Relaxed structures: Mn3Co4Al

In Mn3Co4Al, one Al atom in 4 was replaced by Zn or Ga. All runs used one cell of 32 atoms, in which the atoms and the lattice relaxed.

Mn3Co4Al (I4/mmm), spin-polarized, relaxed in PBEsol:
{"group": "I4/mmm", "cell": {"a": 3.965, "c": 11.3}, "sites": [["Al", "2b", 0, 0, 0.5], ["Co", "8g", 0, 0.5, 0.1289], ["Mn", "2a", 0, 0, 0], ["Mn", "4e", 0, 0, 0.2506]]}

Zn substituting for Al in Mn3Co4Al (I4/mmm), 1 in 4, spin-polarized, relaxed in PBEsol:
{"group": "I4/mmm", "cell": {"a": 5.603, "c": 22.588}, "sites": [["Al", "2b", 0, 0, 0.5], ["Al", "4d", 0, 0.5, 0.25], ["Co", "16m", 0.2489, 0.2489, 0.435], ["Co", "16m", 0.25, 0.25, 0.1855], ["Mn", "4c", 0, 0.5, 0], ["Mn", "4e", 0, 0, 0.1243], ["Mn", "4e", 0, 0, 0.25], ["Mn", "4e", 0, 0, 0.3757], ["Mn", "8g", 0, 0.5, 0.1252], ["Zn", "2a", 0, 0, 0]]}

Zn substituting for Al in Mn3Co4Al (I4/mmm), 1 in 4, spin-polarized, relaxed in r2SCAN:
{"group": "I4/mmm", "cell": {"a": 5.653, "c": 22.788}, "sites": [["Al", "2b", 0, 0, 0.5], ["Al", "4d", 0, 0.5, 0.25], ["Co", "16m", 0.2487, 0.2487, 0.4354], ["Co", "16m", 0.2498, 0.2498, 0.314], ["Mn", "4c", 0, 0.5, 0], ["Mn", "4e", 0, 0, 0.1244], ["Mn", "4e", 0, 0, 0.25], ["Mn", "4e", 0, 0, 0.3756], ["Mn", "8g", 0, 0.5, 0.1254], ["Zn", "2a", 0, 0, 0]]}

Ga substituting for Al in Mn3Co4Al (I4/mmm), 1 in 4, spin-polarized, relaxed in PBEsol:
{"group": "I4/mmm", "cell": {"a": 5.608, "c": 22.607}, "sites": [["Al", "2b", 0, 0, 0.5], ["Al", "4d", 0, 0.5, 0.25], ["Co", "16m", 0.2498, 0.2498, 0.4354], ["Co", "16m", 0.2499, 0.2499, 0.3144], ["Ga", "2a", 0, 0, 0], ["Mn", "4c", 0, 0.5, 0], ["Mn", "4e", 0, 0, 0.125], ["Mn", "4e", 0, 0, 0.25], ["Mn", "4e", 0, 0, 0.3755], ["Mn", "8g", 0, 0.5, 0.1254]]}

Ga substituting for Al in Mn3Co4Al (I4/mmm), 1 in 4, spin-polarized, relaxed in r2SCAN:
{"group": "I4/mmm", "cell": {"a": 5.658, "c": 22.785}, "sites": [["Al", "2b", 0, 0, 0.5], ["Al", "4d", 0, 0.5, 0.25], ["Co", "16m", 0.2496, 0.2496, 0.4358], ["Co", "16m", 0.2499, 0.2499, 0.3139], ["Ga", "2a", 0, 0, 0], ["Mn", "4c", 0, 0.5, 0], ["Mn", "4e", 0, 0, 0.1249], ["Mn", "4e", 0, 0, 0.25], ["Mn", "4e", 0, 0, 0.3756], ["Mn", "8g", 0, 0.5, 0.1255]]}
